Relaxed structures: MgPb3Se2Te2

In MgPb3Se2Te2, one Se atom in 8 (next to 3 Mg and 3 Pb) was replaced by P, Cl or Sb. All runs used one cell of 32 atoms, in which the atoms and the lattice relaxed.

MgPb3Se2Te2 (R3m), relaxed in HISS:
{"group": "R3m", "cell": {"a": 4.353, "c": 43.222}, "sites": [["Mg", "3a", 0, 0, 0.0041], ["Pb", "3a", 0, 0, 0.2519], ["Pb", "3a", 0, 0, 0.5038], ["Pb", "3a", 0, 0, 0.745], ["Se", "3a", 0, 0, 0.367], ["Se", "3a", 0, 0, 0.8758], ["Te", "3a", 0, 0, 0.1224], ["Te", "3a", 0, 0, 0.6301]]}

P substituting for Se (next to 3 Mg and 3 Pb) in MgPb3Se2Te2 (R3m), 1 in 8, relaxed in r2SCAN:
{"group": "R3m", "cell": {"a": 8.686, "c": 43.425}, "sites": [["Mg", "3a", 0, 0, 0.4961], ["Mg", "9b", 0.1693, 0.3386, 0.8293], ["P", "3a", 0, 0, 0.1318], ["Pb", "3a", 0, 0, 0.248], ["Pb", "3a", 0, 0, 0.7543], ["Pb", "3a", 0, 0, 0.9955], ["Pb", "9b", 0.0015, 0.5008, 0.2484], ["Pb", "9b", 0.0057, 0.5029, 0.9982], ["Pb", "9b", 0.0188, 0.5094, 0.7587], ["Se", "3a", 0, 0, 0.6224], ["Se", "9b", 0.0007, 0.5003, 0.6231], ["Se", "9b", 0.0017, 0.5008, 0.1325], ["Te", "3a", 0, 0, 0.3769], ["Te", "3a", 0, 0, 0.8678], ["Te", "9b", 0.0009, 0.5004, 0.8685], ["Te", "9b", 0.1675, 0.3349, 0.7103]]}

P substituting for Se (next to 3 Mg and 3 Pb) in MgPb3Se2Te2 (R3m), 1 in 8, relaxed in PBEsol:
{"group": "R3m", "cell": {"a": 8.601, "c": 42.754}, "sites": [["Mg", "3a", 0, 0, 0.5038], ["Mg", "9b", 0.0066, 0.5033, 0.5045], ["P", "3a", 0, 0, 0.8679], ["Pb", "3a", 0, 0, 0.0039], ["Pb", "3a", 0, 0, 0.2448], ["Pb", "3a", 0, 0, 0.7516], ["Pb", "9b", 0.1672, 0.3343, 0.0849], ["Pb", "9b", 0.1695, 0.3389, 0.3353], ["Pb", "9b", 0.1754, 0.3508, 0.575], ["Se", "3a", 0, 0, 0.3769], ["Se", "9b", 0.1668, 0.3336, 0.7103], ["Se", "9b", 0.1669, 0.3338, 0.201], ["Te", "3a", 0, 0, 0.132], ["Te", "3a", 0, 0, 0.6222], ["Te", "9b", 0.0014, 0.5007, 0.6231], ["Te", "9b", 0.1668, 0.3336, 0.4649]]}

P substituting for Se (next to 3 Mg and 3 Pb) in MgPb3Se2Te2 (R3m), 1 in 8, relaxed in r2SCAN+rVV10:
{"group": "R3m", "cell": {"a": 8.632, "c": 43.188}, "sites": [["Mg", "3a", 0, 0, 0.4962], ["Mg", "9b", 0.1694, 0.3389, 0.8292], ["P", "3a", 0, 0, 0.132], ["Pb", "3a", 0, 0, 0.2482], ["Pb", "3a", 0, 0, 0.7547], ["Pb", "3a", 0, 0, 0.9958], ["Pb", "9b", 0.0013, 0.5007, 0.2485], ["Pb", "9b", 0.0056, 0.5028, 0.9981], ["Pb", "9b", 0.0183, 0.5091, 0.7585], ["Se", "3a", 0, 0, 0.6228], ["Se", "9b", 0.0004, 0.5002, 0.623], ["Se", "9b", 0.001, 0.5005, 0.1324], ["Te", "3a", 0, 0, 0.3773], ["Te", "3a", 0, 0, 0.868], ["Te", "9b", 0.0004, 0.5002, 0.8685], ["Te", "9b", 0.1674, 0.3348, 0.7102]]}

P substituting for Se (next to 3 Mg and 3 Pb) in MgPb3Se2Te2 (R3m), 1 in 8, relaxed in HSE06:
{"group": "R3m", "cell": {"a": 8.673, "c": 43.249}, "sites": [["Mg", "3a", 0, 0, 0.4961], ["Mg", "9b", 0.1685, 0.337, 0.8294], ["P", "3a", 0, 0, 0.1322], ["Pb", "3a", 0, 0, 0.2479], ["Pb", "3a", 0, 0, 0.7543], ["Pb", "3a", 0, 0, 0.9955], ["Pb", "9b", 0.0023, 0.5012, 0.2484], ["Pb", "9b", 0.0061, 0.5031, 0.9983], ["Pb", "9b", 0.0194, 0.5097, 0.7588], ["Se", "3a", 0, 0, 0.6224], ["Se", "9b", 0.0005, 0.5003, 0.623], ["Se", "9b", 0.0024, 0.5012, 0.1324], ["Te", "3a", 0, 0, 0.3773], ["Te", "3a", 0, 0, 0.8677], ["Te", "9b", 0.0013, 0.5006, 0.8682], ["Te", "9b", 0.1674, 0.3349, 0.7104]]}

Cl substituting for Se (next to 3 Mg and 3 Pb) in MgPb3Se2Te2 (R3m), 1 in 8, relaxed in r2SCAN:
{"group": "R3m", "cell": {"a": 8.693, "c": 44.141}, "sites": [["Cl", "3a", 0, 0, 0.1374], ["Mg", "3a", 0, 0, 0.4956], ["Mg", "9b", 0.014, 0.507, 0.4978], ["Pb", "3a", 0, 0, 0.2474], ["Pb", "3a", 0, 0, 0.7554], ["Pb", "3a", 0, 0, 0.996], ["Pb", "9b", 0.0027, 0.5013, 0.2481], ["Pb", "9b", 0.1667, 0.3335, 0.3283], ["Pb", "9b", 0.1683, 0.3366, 0.0869], ["Se", "3a", 0, 0, 0.6245], ["Se", "9b", 0.0008, 0.5004, 0.6236], ["Se", "9b", 0.1681, 0.3363, 0.467], ["Te", "3a", 0, 0, 0.3795], ["Te", "3a", 0, 0, 0.8709], ["Te", "9b", 0.0011, 0.5005, 0.3774], ["Te", "9b", 0.0015, 0.5007, 0.8687]]}

Cl substituting for Se (next to 3 Mg and 3 Pb) in MgPb3Se2Te2 (R3m), 1 in 8, relaxed in PBEsol:
{"group": "R3m", "cell": {"a": 8.645, "c": 43.007}, "sites": [["Cl", "3a", 0, 0, 0.8641], ["Mg", "3a", 0, 0, 0.5037], ["Mg", "9b", 0.1715, 0.3429, 0.8355], ["Pb", "3a", 0, 0, 0.0034], ["Pb", "3a", 0, 0, 0.2442], ["Pb", "3a", 0, 0, 0.7515], ["Pb", "9b", 0.0025, 0.5013, 0.0044], ["Pb", "9b", 0.0063, 0.5031, 0.2457], ["Pb", "9b", 0.1669, 0.3339, 0.0846], ["Se", "3a", 0, 0, 0.3762], ["Se", "9b", 0.0017, 0.5008, 0.8673], ["Se", "9b", 0.1668, 0.3337, 0.7099], ["Te", "3a", 0, 0, 0.1297], ["Te", "3a", 0, 0, 0.6218], ["Te", "9b", 0.167, 0.334, 0.9562], ["Te", "9b", 0.1674, 0.3348, 0.4648]]}

Cl substituting for Se (next to 3 Mg and 3 Pb) in MgPb3Se2Te2 (R3m), 1 in 8, relaxed in r2SCAN+rVV10:
{"group": "R3m", "cell": {"a": 8.643, "c": 43.816}, "sites": [["Cl", "3a", 0, 0, 0.137], ["Mg", "3a", 0, 0, 0.4959], ["Mg", "9b", 0.0124, 0.5062, 0.4979], ["Pb", "3a", 0, 0, 0.2478], ["Pb", "3a", 0, 0, 0.7555], ["Pb", "3a", 0, 0, 0.9962], ["Pb", "9b", 0.0024, 0.5012, 0.2483], ["Pb", "9b", 0.1668, 0.3336, 0.3286], ["Pb", "9b", 0.1683, 0.3366, 0.0873], ["Se", "3a", 0, 0, 0.6243], ["Se", "9b", 0.0008, 0.5004, 0.6234], ["Se", "9b", 0.1679, 0.3359, 0.4666], ["Te", "3a", 0, 0, 0.3793], ["Te", "3a", 0, 0, 0.8706], ["Te", "9b", 0.0009, 0.5005, 0.3771], ["Te", "9b", 0.0015, 0.5007, 0.8685]]}

Cl substituting for Se (next to 3 Mg and 3 Pb) in MgPb3Se2Te2 (R3m), 1 in 8, relaxed in HSE06:
{"group": "R3m", "cell": {"a": 8.674, "c": 44.059}, "sites": [["Cl", "3a", 0, 0, 0.8625], ["Mg", "3a", 0, 0, 0.5044], ["Mg", "9b", 0.1735, 0.3469, 0.8354], ["Pb", "3a", 0, 0, 0.0039], ["Pb", "3a", 0, 0, 0.2447], ["Pb", "3a", 0, 0, 0.7527], ["Pb", "9b", 0.0003, 0.5002, 0.0049], ["Pb", "9b", 0.0045, 0.5023, 0.2463], ["Pb", "9b", 0.1678, 0.3355, 0.0853], ["Se", "3a", 0, 0, 0.3757], ["Se", "9b", 0.0028, 0.5014, 0.8665], ["Se", "9b", 0.1671, 0.3343, 0.7098], ["Te", "3a", 0, 0, 0.1294], ["Te", "3a", 0, 0, 0.6207], ["Te", "9b", 0.1671, 0.3342, 0.9558], ["Te", "9b", 0.1674, 0.3347, 0.4646]]}

Sb substituting for Se (next to 3 Mg and 3 Pb) in MgPb3Se2Te2 (R3m), 1 in 8, spin-polarized, relaxed in r2SCAN (doubtful):
{"group": "R3m", "cell": {"a": 8.785, "c": 43.316}, "sites": [["Mg", "3a", 0, 0, 0.4965], ["Mg", "9b", 0.0243, 0.5122, 0.4964], ["Pb", "3a", 0, 0, 0.248], ["Pb", "3a", 0, 0, 0.7529], ["Pb", "3a", 0, 0, 0.9951], ["Pb", "9b", 0.0049, 0.5024, 0.7566], ["Pb", "9b", 0.0049, 0.5024, 0.9973], ["Pb", "9b", 0.0082, 0.5041, 0.249], ["Sb", "3a", 0, 0, 0.1347], ["Se", "3a", 0, 0, 0.6237], ["Se", "9b", 0.0032, 0.5016, 0.1321], ["Se", "9b", 0.167, 0.3339, 0.9568], ["Te", "3a", 0, 0, 0.3768], ["Te", "3a", 0, 0, 0.87], ["Te", "9b", 0.1671, 0.3342, 0.2026], ["Te", "9b", 0.1674, 0.3348, 0.71]]}

Sb substituting for Se (next to 3 Mg and 3 Pb) in MgPb3Se2Te2 (R3m), 1 in 8, spin-polarized, relaxed in PBEsol:
{"group": "R3m", "cell": {"a": 8.685, "c": 42.702}, "sites": [["Mg", "3a", 0, 0, 0.5034], ["Mg", "9b", 0.1781, 0.3561, 0.8366], ["Pb", "3a", 0, 0, 0.0044], ["Pb", "3a", 0, 0, 0.2458], ["Pb", "3a", 0, 0, 0.7516], ["Pb", "9b", 0.1693, 0.3385, 0.336], ["Pb", "9b", 0.1698, 0.3395, 0.5768], ["Pb", "9b", 0.1711, 0.3421, 0.0842], ["Sb", "3a", 0, 0, 0.8651], ["Se", "3a", 0, 0, 0.376], ["Se", "9b", 0.0003, 0.5002, 0.377], ["Se", "9b", 0.1677, 0.3353, 0.2016], ["Te", "3a", 0, 0, 0.1294], ["Te", "3a", 0, 0, 0.6233], ["Te", "9b", 0.0013, 0.5007, 0.6237], ["Te", "9b", 0.1667, 0.3333, 0.4645]]}

Sb substituting for Se (next to 3 Mg and 3 Pb) in MgPb3Se2Te2 (R3m), 1 in 8, spin-polarized, relaxed in r2SCAN+rVV10:
{"group": "R3m", "cell": {"a": 8.732, "c": 43.061}, "sites": [["Mg", "3a", 0, 0, 0.5034], ["Mg", "9b", 0.1783, 0.3565, 0.8366], ["Pb", "3a", 0, 0, 0.0046], ["Pb", "3a", 0, 0, 0.2465], ["Pb", "3a", 0, 0, 0.7519], ["Pb", "9b", 0.169, 0.338, 0.336], ["Pb", "9b", 0.1691, 0.3383, 0.5768], ["Pb", "9b", 0.1706, 0.3412, 0.0841], ["Sb", "3a", 0, 0, 0.8654], ["Se", "3a", 0, 0, 0.3761], ["Se", "9b", 0.0006, 0.5003, 0.3768], ["Se", "9b", 0.1679, 0.3358, 0.2014], ["Te", "3a", 0, 0, 0.1298], ["Te", "3a", 0, 0, 0.6231], ["Te", "9b", 0.0008, 0.5004, 0.131], ["Te", "9b", 0.0012, 0.5006, 0.6236]]}
